Relaxed structures: Pb2CdSnTe4

The Cd and Pb atoms of Pb2CdSnTe4 were arranged in different patterns on the sites that they share. All patterns used one cell of 16 atoms with 6 of these sites, and the atoms and the lattice relaxed.

Pb2CdSnTe4 (Fmmm), relaxed in r2SCAN (VASP):
{"group": "Fmmm", "cell": {"a": 9.061, "b": 9.063, "c": 12.71}, "sites": [["Cd", "4a", 0, 0, 0], ["Pb", "8f", 0.25, 0.25, 0.25], ["Sn", "4b", 0, 0, 0.5], ["Te", "8e", 0.25, 0.25, 0], ["Te", "8i", 0, 0, 0.2405]]}

Pb2CdSnTe4 (started in Fmmm), relaxed in PBEsol (VASP) (doubtful: it relaxed to a cell whose proportions differ from the given one's by over 8%):
{"group": "I4/mmm", "cell": {"a": 6.315, "c": 12.548}, "sites": [["Cd", "2a", 0, 0, 0], ["Pb", "4d", 0, 0.5, 0.25], ["Sn", "2b", 0, 0, 0.5], ["Te", "4c", 0, 0.5, 0], ["Te", "4e", 0, 0, 0.2411]]}

Pb2CdSnTe4 (F222), relaxed in r2SCAN (VASP):
{"group": "F222", "cell": {"a": 9.059, "b": 9.064, "c": 12.667}, "sites": [["Cd", "4d", 0.25, 0.25, 0.75], ["Pb", "4a", 0, 0, 0], ["Pb", "4c", 0.25, 0.25, 0.25], ["Sn", "4b", 0, 0, 0.5], ["Te", "8g", 0, 0, 0.2535], ["Te", "8h", 0.25, 0.25, 0.5124]]}

Pb2CdSnTe4 (F222), relaxed in PBEsol (VASP) (doubtful: it relaxed to a cell whose proportions differ from the given one's by over 8%):
{"group": "F222", "cell": {"a": 8.932, "b": 8.938, "c": 12.509}, "sites": [["Cd", "4d", 0.25, 0.25, 0.75], ["Pb", "4a", 0, 0, 0], ["Pb", "4c", 0.25, 0.25, 0.25], ["Sn", "4b", 0, 0, 0.5], ["Te", "8g", 0, 0, 0.2535], ["Te", "8h", 0.25, 0.25, 0.512]]}

Pb2CdSnTe4 (Cmme), relaxed in PBEsol (VASP) (doubtful: it relaxed to a cell whose proportions differ from the given one's by over 8%):
{"group": "Cmme", "cell": {"a": 8.884, "b": 12.658, "c": 8.878}, "sites": [["Cd", "4b", 0.25, 0, 0.5], ["Pb", "4a", 0.25, 0, 0], ["Pb", "4g", 0, 0.25, 0.7472], ["Sn", "4g", 0, 0.25, 0.2538], ["Te", "4e", 0.25, 0.25, 0], ["Te", "4f", 0.25, 0.25, 0.5], ["Te", "8m", 0, 0.0033, 0.2677]]}
